Mg4TeSeS10 (P-1)

This crystal was built from Mg2TeO5 (C2/c) by replacing O by S, then replacing 50% of the Te by Se in an ordered pattern.

How was it computed?
VASP relaxed the cell in r2SCAN, with PBE PAW potentials (Mg, S, Se, Te), a 450 eV cutoff, Gaussian smearing of 0.1 eV. That geometry also served for the hybrid HSE06 (VASP). A copy was also relaxed with PBEsol (VASP).

Computing times, on virtual CPUs of a shared Intel Xeon server
Method | k-points | One run
r2SCAN (VASP) | 6×6×4 | not given
r2SCAN (GPAW) | 6×6×4 | 16 min on 8 CPUs
PBEsol (VASP) | 6×6×4 | not given
rMGGAC (VASP) | 6×6×4 | not given
revTPSS (VASP) | 6×6×4 | not given
HSE06 (VASP) | 6×6×4 | not given
One run is the wall time to compute the 16-atom cell from scratch, at fixed geometry with those k-points, plus any analysis of its bands, orbitals and charges, which differs between methods. HSE06 (VASP) takes its exact exchange from every second k-point along each axis.

A machine-learned potential finds that this structure, once disturbed, distorts and gains at least 29 meV per atom. The formation energy's elemental references include the S8 molecule. HSE06 tends to make a metal's bands too wide and its moments too large, so a GGA is often nearer to measurement. The density of states is a broadened average over interpolated bands, and can be 20% or more from the value at the Fermi level itself.

Where are the atoms?
The crystal is triclinic (P-1). Its primitive cell in extended XYZ format, in Å:
16
Lattice="5.9918 -3.2307 0.4609 6.0485 3.3407 0.5179 -2.5695 0.0499 8.3864" pbc="T T T"
S 5.385 2.139 2.531
S 4.086 -1.979 6.834
S 6.063 -1.055 4.195
S 3.408 1.215 5.17
S 4.72 -1.169 0.99
S 4.751 1.329 8.375
S 2.466 1.395 1.045
S 7.005 -1.235 8.32
S 8.34 1.483 4.146
S 1.13 -1.323 5.219
Mg 6.84 0.03 2.055
Mg 2.63 0.13 7.31
Mg 3.887 0.045 3.039
Mg 5.583 0.115 6.326
Se 0 0 0
Te -1.285 0.025 4.193

What does the calculation predict?
Property | r2SCAN | HSE06 | PBEsol
Formation energy (eV/atom) | −0.623 | n/a | −0.566
Volume per atom (Å³) | 21.25 | n/a | 20.70
Density of states within 0.4 eV of E_F (states/eV per atom) | 0.23 | 0.15 | 0.24

It has no band gap in r2SCAN, and the states at the Fermi level are mainly S p. It has none in HSE06 either.

What is known of its stability?
At 0 K, the machine-learned potential PET-OMat-S finds it unstable, with imaginary vibration at the zone centre (down to 112i cm⁻¹).